Relaxed structures: MnCoGe

Biaxial strain was applied to MnCoGe in the (10-10) plane. Positive strain is tensile. The atoms and the rest of the lattice relaxed, so that the only stress is the imposed one.

MnCoGe (P63/mmc), spin-polarized, relaxed in HSEsol:
{"group": "P6_3/mmc", "cell": {"a": 4.06, "c": 5.338}, "sites": [["Co", "2c", "1/3", "2/3", 0.25], ["Ge", "2d", "1/3", "2/3", 0.75], ["Mn", "2a", 0, 0, 0]]}

MnCoGe (P63/mmc), +0.8% biaxial strain in the (10-10) plane, spin-polarized, relaxed in r2SCAN:
{"group": "Cmcm", "cell": {"a": 4.101, "b": 7.007, "c": 5.367}, "sites": [["Co", "4c", 0, 0.3332, 0.75], ["Ge", "4c", 0, 0.3325, 0.25], ["Mn", "4a", 0, 0, 0]]}

MnCoGe (P63/mmc), +0.8% biaxial strain in the (10-10) plane, spin-polarized, relaxed in PBEsol:
{"group": "Cmcm", "cell": {"a": 4.052, "b": 6.921, "c": 5.057}, "sites": [["Co", "4c", 0, 0.3333, 0.75], ["Ge", "4c", 0, 0.3323, 0.25], ["Mn", "4a", 0, 0, 0]]}

MnCoGe (P63/mmc), +0.8% biaxial strain in the (10-10) plane, spin-polarized, relaxed in HSE06:
{"group": "Cmcm", "cell": {"a": 4.142, "b": 7.085, "c": 5.498}, "sites": [["Co", "4c", 0, 0.3329, 0.75], ["Ge", "4c", 0, 0.3327, 0.25], ["Mn", "4a", 0, 0, 0]]}

MnCoGe (P63/mmc), +1.6% biaxial strain in the (10-10) plane, spin-polarized, relaxed in r2SCAN:
{"group": "Cmcm", "cell": {"a": 4.134, "b": 6.968, "c": 5.41}, "sites": [["Co", "4c", 0, 0.333, 0.75], ["Ge", "4c", 0, 0.3318, 0.25], ["Mn", "4a", 0, 0, 0]]}

MnCoGe (P63/mmc), +1.6% biaxial strain in the (10-10) plane, spin-polarized, relaxed in PBEsol:
{"group": "Cmcm", "cell": {"a": 4.084, "b": 6.884, "c": 5.097}, "sites": [["Co", "4c", 0, 0.3331, 0.75], ["Ge", "4c", 0, 0.3315, 0.25], ["Mn", "4a", 0, 0, 0]]}

MnCoGe (P63/mmc), +1.6% biaxial strain in the (10-10) plane, spin-polarized, relaxed in HSE06:
{"group": "Cmcm", "cell": {"a": 4.175, "b": 7.055, "c": 5.541}, "sites": [["Co", "4c", 0, 0.3323, 0.75], ["Ge", "4c", 0, 0.3321, 0.25], ["Mn", "4a", 0, 0, 0]]}

MnCoGe (P63/mmc), +2.4% biaxial strain in the (10-10) plane, spin-polarized, relaxed in r2SCAN:
{"group": "Cmcm", "cell": {"a": 4.166, "b": 6.932, "c": 5.452}, "sites": [["Co", "4c", 0, 0.3326, 0.75], ["Ge", "4c", 0, 0.3312, 0.25], ["Mn", "4a", 0, 0, 0]]}

MnCoGe (P63/mmc), +2.4% biaxial strain in the (10-10) plane, spin-polarized, relaxed in PBEsol:
{"group": "Cmcm", "cell": {"a": 4.116, "b": 6.849, "c": 5.137}, "sites": [["Co", "4c", 0, 0.3327, 0.75], ["Ge", "4c", 0, 0.3308, 0.25], ["Mn", "4a", 0, 0, 0]]}

MnCoGe (P63/mmc), +2.4% biaxial strain in the (10-10) plane, spin-polarized, relaxed in HSEsol:
{"group": "Cmcm", "cell": {"a": 4.158, "b": 6.922, "c": 5.466}, "sites": [["Co", "4c", 0, 0.3329, 0.75], ["Ge", "4c", 0, 0.331, 0.25], ["Mn", "4a", 0, 0, 0]]}

MnCoGe (P63/mmc), +2.4% biaxial strain in the (10-10) plane, spin-polarized, relaxed in HSE06:
{"group": "Cmcm", "cell": {"a": 4.208, "b": 7.024, "c": 5.585}, "sites": [["Co", "4c", 0, 0.3319, 0.75], ["Ge", "4c", 0, 0.3315, 0.25], ["Mn", "4a", 0, 0, 0]]}

MnCoGe (P63/mmc), +2.4% biaxial strain in the (10-10) plane, other dimensions held, spin-polarized, relaxed in r2SCAN:
{"group": "Cmcm", "cell": {"a": 4.166, "b": 7.047, "c": 5.452}, "sites": [["Co", "4c", 0, 0.3331, 0.75], ["Ge", "4c", 0, 0.332, 0.25], ["Mn", "4a", 0, 0, 0]]}

MnCoGe (P63/mmc), +2.4% biaxial strain in the (10-10) plane, other dimensions held, spin-polarized, relaxed in PBEsol:
{"group": "Cmcm", "cell": {"a": 4.116, "b": 6.962, "c": 5.137}, "sites": [["Co", "4c", 0, 0.3331, 0.75], ["Ge", "4c", 0, 0.3317, 0.25], ["Mn", "4a", 0, 0, 0]]}

MnCoGe (P63/mmc), +2.4% biaxial strain in the (10-10) plane, other dimensions held, spin-polarized, relaxed in HSE06:
{"group": "Cmcm", "cell": {"a": 4.208, "b": 7.118, "c": 5.585}, "sites": [["Co", "4c", 0, 0.3326, 0.75], ["Ge", "4c", 0, 0.3321, 0.25], ["Mn", "4a", 0, 0, 0]]}
